Relaxed structures: Ba2Ag2SeTeF2

One point defect at a time was put into Ba2Ag2SeTeF2: Se vacancy; Ag-on-Se antisite; H interstitial. The perfect cell has 32 atoms. Its lattice was held, and the atoms relaxed.

Ba2Ag2SeTeF2 (P4mm), relaxed in r2SCAN+D3(BJ)-ATM:
{"group": "P4mm", "cell": {"a": 4.43, "c": 9.551}, "sites": [["Ag", "2c", 0, 0.5, 0.9993], ["Ba", "1a", 0, 0, 0.368], ["Ba", "1b", 0.5, 0.5, 0.6731], ["F", "2c", 0, 0.5, 0.5176], ["Se", "1a", 0, 0, 0.8215], ["Te", "1b", 0.5, 0.5, 0.1898]]}

A neutral Se vacancy in Ba2Ag2SeTeF2 (P4mm), 32-atom cell, relaxed in r2SCAN:
{"group": "I4mm", "cell": {"a": 8.902, "c": 19.211}, "sites": [["Ag", "8d", 0, 0.2198, 0.2572], ["Ag", "8d", 0, 0.2511, 0.749], ["Ba", "2a", 0, 0, 0.0684], ["Ba", "2a", 0, 0, 0.5672], ["Ba", "4b", 0, 0.5, 0.065], ["Ba", "8c", 0.2463, 0.2463, 0.9129], ["F", "8d", 0, 0.2452, 0.487], ["F", "8d", 0, 0.2493, 0.9911], ["Se", "2a", 0, 0, 0.8386], ["Se", "4b", 0, 0.5, 0.3353], ["Te", "8c", 0.2489, 0.2489, 0.1562]]}

A neutral Se vacancy in Ba2Ag2SeTeF2 (P4mm), 32-atom cell, relaxed in PBEsol:
{"group": "I4mm", "cell": {"a": 8.783, "c": 18.822}, "sites": [["Ag", "8d", 0, 0.223, 0.2563], ["Ag", "8d", 0, 0.2502, 0.7493], ["Ba", "2a", 0, 0, 0.0699], ["Ba", "2a", 0, 0, 0.5687], ["Ba", "4b", 0, 0.5, 0.0663], ["Ba", "8c", 0.2468, 0.2468, 0.9118], ["F", "8d", 0, 0.2453, 0.4873], ["F", "8d", 0, 0.2494, 0.9912], ["Se", "2a", 0, 0, 0.8384], ["Se", "4b", 0, 0.5, 0.3347], ["Te", "8c", 0.2487, 0.2487, 0.1565]]}

A neutral Se vacancy in Ba2Ag2SeTeF2 (P4mm), 32-atom cell, relaxed in r2SCAN+D3(BJ)-ATM:
{"group": "I4mm", "cell": {"a": 8.859, "c": 19.102}, "sites": [["Ag", "8d", 0, 0.2203, 0.2575], ["Ag", "8d", 0, 0.251, 0.7489], ["Ba", "2a", 0, 0, 0.0685], ["Ba", "2a", 0, 0, 0.5678], ["Ba", "4b", 0, 0.5, 0.0653], ["Ba", "8c", 0.2467, 0.2467, 0.9125], ["F", "8d", 0, 0.245, 0.487], ["F", "8d", 0, 0.2494, 0.991], ["Se", "2a", 0, 0, 0.8388], ["Se", "4b", 0, 0.5, 0.3356], ["Te", "8c", 0.2486, 0.2486, 0.156]]}

A neutral Ag-on-Se antisite in Ba2Ag2SeTeF2 (P4mm), 32-atom cell, spin-polarized, relaxed in r2SCAN:
{"group": "I4mm", "cell": {"a": 8.902, "c": 19.211}, "sites": [["Ag", "2a", 0, 0, 0.3293], ["Ag", "8d", 0, 0.2496, 0.7496], ["Ag", "8d", 0, 0.2568, 0.2521], ["Ba", "2a", 0, 0, 0.0693], ["Ba", "2a", 0, 0, 0.5661], ["Ba", "4b", 0, 0.5, 0.0648], ["Ba", "8c", 0.2465, 0.2465, 0.9145], ["F", "8d", 0, 0.2474, 0.4892], ["F", "8d", 0, 0.2486, 0.9928], ["Se", "2a", 0, 0, 0.8388], ["Se", "4b", 0, 0.5, 0.3399], ["Te", "8c", 0.2499, 0.2499, 0.1555]]}

A neutral Ag-on-Se antisite in Ba2Ag2SeTeF2 (P4mm), 32-atom cell, spin-polarized, relaxed in PBEsol:
{"group": "I4mm", "cell": {"a": 8.783, "c": 18.822}, "sites": [["Ag", "2a", 0, 0, 0.328], ["Ag", "8d", 0, 0.2488, 0.7499], ["Ag", "8d", 0, 0.2602, 0.2509], ["Ba", "2a", 0, 0, 0.0708], ["Ba", "2a", 0, 0, 0.5673], ["Ba", "4b", 0, 0.5, 0.0662], ["Ba", "8c", 0.2469, 0.2469, 0.9134], ["F", "8d", 0, 0.2478, 0.4897], ["F", "8d", 0, 0.2487, 0.9931], ["Se", "2a", 0, 0, 0.8388], ["Se", "4b", 0, 0.5, 0.3399], ["Te", "8c", 0.2499, 0.2499, 0.1557]]}

A neutral Ag-on-Se antisite in Ba2Ag2SeTeF2 (P4mm), 32-atom cell, spin-polarized, relaxed in r2SCAN+D3(BJ)-ATM:
{"group": "I4mm", "cell": {"a": 8.859, "c": 19.102}, "sites": [["Ag", "2a", 0, 0, 0.3308], ["Ag", "8d", 0, 0.2497, 0.7496], ["Ag", "8d", 0, 0.2556, 0.2521], ["Ba", "2a", 0, 0, 0.0695], ["Ba", "2a", 0, 0, 0.5664], ["Ba", "4b", 0, 0.5, 0.0651], ["Ba", "8c", 0.2465, 0.2465, 0.9141], ["F", "8d", 0, 0.2474, 0.4892], ["F", "8d", 0, 0.2486, 0.9928], ["Se", "2a", 0, 0, 0.839], ["Se", "4b", 0, 0.5, 0.34], ["Te", "8c", 0.2498, 0.2498, 0.1551]]}

A neutral H interstitial in Ba2Ag2SeTeF2 (P4mm), 32-atom cell, spin-polarized, relaxed in r2SCAN:
33
Lattice="0 8.9023 0 -8.9023 0 0 -4.4512 -4.4512 9.6055" pbc="T T T"
Se -2.215 6.687 1.354
Se -6.675 2.227 1.702
Se -2.225 2.23 1.704
Se -6.672 6.677 1.704
Ba -8.909 -0.007 3.127
Ba -4.441 -0.01 3.132
Ba -8.912 4.461 3.132
Ba -4.438 4.464 3.138
H -2.256 6.646 3.338
F -6.678 0.012 4.601
F -2.223 0.066 4.603
F -8.89 2.225 4.601
F -4.462 2.225 4.602
F -6.678 4.441 4.602
F -2.223 4.371 4.616
F -8.836 6.679 4.603
F -4.531 6.68 4.616
Ba -11.13 -2.227 5.969
Ba -6.682 -2.224 6.047
Ba -11.127 2.22 6.047
Ba -6.676 2.226 6.052
Te -8.921 -0.019 7.732
Te -4.432 -0.02 7.731
Te -8.923 4.47 7.731
Te -4.431 4.471 7.73
Ag -6.677 -4.265 9.485
Ag -6.677 -0.168 9.494
Ag -13.167 2.226 9.485
Ag -9.071 2.226 9.494
Ag -11.127 -4.412 9.579
Ag -13.314 -2.225 9.579
Ag -8.939 -2.225 9.58
Ag -11.127 -0.037 9.58

A neutral H interstitial in Ba2Ag2SeTeF2 (P4mm), 32-atom cell, spin-polarized, relaxed in PBEsol:
33
Lattice="0 8.7826 0 -8.7826 0 0 -4.3913 -4.3913 9.411" pbc="T T T"
Se -6.585 2.197 1.637
Se -2.194 2.199 1.615
Se -6.584 6.588 1.615
Se -2.191 6.591 1.554
Ba -8.766 0.017 3.039
Ba -4.406 0.015 3.044
Ba -8.767 4.377 3.044
Ba -4.404 4.378 3.048
H -2.231 6.551 3.286
F -6.587 0.018 4.514
F -2.193 0.056 4.489
F -8.764 2.195 4.514
F -4.407 2.195 4.515
F -2.193 4.325 4.498
F -6.587 4.375 4.515
F -8.727 6.589 4.489
F -4.457 6.59 4.498
Ba -10.978 -2.195 5.88
Ba -6.59 -2.194 5.942
Ba -10.976 2.192 5.942
Ba -6.586 2.196 5.992
Te -8.805 -0.022 7.568
Te -4.366 -0.024 7.565
Te -8.807 4.416 7.565
Te -4.364 4.418 7.561
Ag -6.584 -4.327 9.293
Ag -6.584 -0.054 9.301
Ag -13.11 2.199 9.293
Ag -8.837 2.199 9.301
Ag -8.793 -2.195 9.379
Ag -4.378 -2.195 9.378
Ag -10.978 -0.01 9.379
Ag -10.978 4.405 9.378
